Relaxed structures: HgInAs

A uniaxial stress strained HgInAs along [001]. Positive strain is tensile. Indices refer to the conventional cell of the ordered crystal (C2/m). The atoms and the rest of the lattice relaxed, so that the only stress is the imposed one.

HgInAs (C2/m), relaxed in PBEsol (VASP):
{"group": "C2/m", "cell": {"a": 5.848, "b": 5.721, "c": 8.866, "beta": 108.66}, "sites": [["As", "4i", 0.1675, 0, 0.6391], ["Hg", "4i", 0.2402, 0, 0.9742], ["In", "4i", 0.1892, 0.5, 0.6807]]}

HgInAs (C2/m), -1.2% uniaxial strain along [001], relaxed in PBEsol (VASP):
{"group": "C2/m", "cell": {"a": 5.84, "b": 5.723, "c": 8.757, "beta": 106.95}, "sites": [["As", "4i", 0.1669, 0, 0.6383], ["Hg", "4i", 0.2407, 0, 0.973], ["In", "4i", 0.1869, 0.5, 0.6804]]}

HgInAs (C2/m), +1.2% uniaxial strain along [001], relaxed in PBEsol (VASP):
{"group": "C2/m", "cell": {"a": 5.847, "b": 5.715, "c": 8.893, "beta": 108.32}, "sites": [["As", "4i", 0.0288, 0.5, 0.3608], ["Hg", "4i", 0.235, 0.5, 0.9746], ["In", "4i", 0.0099, 0, 0.3187]]}

HgInAs (C2/m), +2.4% uniaxial strain along [001], relaxed in PBEsol (VASP):
{"group": "C2/m", "cell": {"a": 5.848, "b": 5.71, "c": 8.847, "beta": 106.78}, "sites": [["As", "4i", 0.0304, 0.5, 0.361], ["Hg", "4i", 0.2361, 0.5, 0.9752], ["In", "4i", 0.0128, 0, 0.3181]]}

HgInAs (C2/m), +2.4% uniaxial strain along [001], other dimensions held, relaxed in PBEsol (VASP):
{"group": "C2/m", "cell": {"a": 5.864, "b": 5.721, "c": 9.048, "beta": 108.57}, "sites": [["As", "4i", 0.024, 0.5, 0.3615], ["Hg", "4i", 0.2349, 0.5, 0.9748], ["In", "4i", 0.0061, 0, 0.3186]]}
